Computed properties of W2RuCo2Si4 (P3m1)

W2RuCo2Si4 was modelled from W2RuNi2Si4 (P3m1; itself made from NiSi2 by substitution) by replacing Ni by Co.

We optimised the atoms and lattice with plane-wave r2SCAN in our DFT code, keeping the symmetry. For comparison we relaxed it with the hybrid HSE06 (our DFT code), PBEsol (our DFT code) and LDA (VASP).

Computing times, on virtual CPUs of a shared AMD EPYC server
Method | k-points | One run
r2SCAN (our DFT code) | 10×10×3 | 64 s on 1 CPU
PBEsol (our DFT code) | 10×10×3 | 42 s on 1 CPU
LDA (VASP) | 10×10×3 | not given
r2SCAN+rVV10 (our DFT code) | 10×10×3 | 37 s on 1 CPU
OFR2 (VASP) | 10×10×3 | not given
HSE06 (our DFT code) | 10×10×3 | 53 s on 6 CPUs
One run is the wall time to compute the 9-atom cell from scratch, at fixed geometry with those k-points, plus any analysis of its bands, orbitals and charges, which differs between methods.

The properties listed below are for a state with no moment on Co. Spin-orbit coupling is left out of the properties listed below, though the crystal holds W.

The crystal is trigonal, P3m1 (No. 156), with a = 3.939 Å, c = 9.642 Å. Its sites are Si 1c (2/3, 1/3, 0.903), 1a (0, 0, 0.744), 1b (1/3, 2/3, 0.590), 1a (0, 0, 0.258); Co 1c (2/3, 1/3, 0.659), 1b (1/3, 2/3, 0.342); Ru 1a (0, 0, 0.000); W 1c (2/3, 1/3, 0.418), 1b (1/3, 2/3, 0.086).

Property | r2SCAN | HSE06 | PBEsol | LDA
Band gap (eV) | 0.24 | 0.55 | 0.19 | 0.19
Formation energy (eV/atom) | −0.207 | −0.148 | −0.293 | −0.319
Volume per atom (Å³) | 14.40 | 14.23 | 14.29 | 14.04
Bulk modulus (GPa) | 216 | n/a | 216 | n/a
Harmonic-mean electron mass (m_e) | n/a | 0.790 | n/a | n/a
Harmonic-mean hole mass (m_e) | n/a | 0.83 | n/a | n/a
Shear modulus (GPa) | 94 | n/a | 89 | n/a
Debye temperature from elasticity (K) | 443 | n/a | 432 | n/a
Highest TO phonon at Γ (cm⁻¹) | n/a | n/a | 395 | n/a

The machine-learned potential SevenNet-0 has no result, as it relaxes the crystal to another structure.

At 0 K, PBEsol finds no imaginary vibration at the zone centre.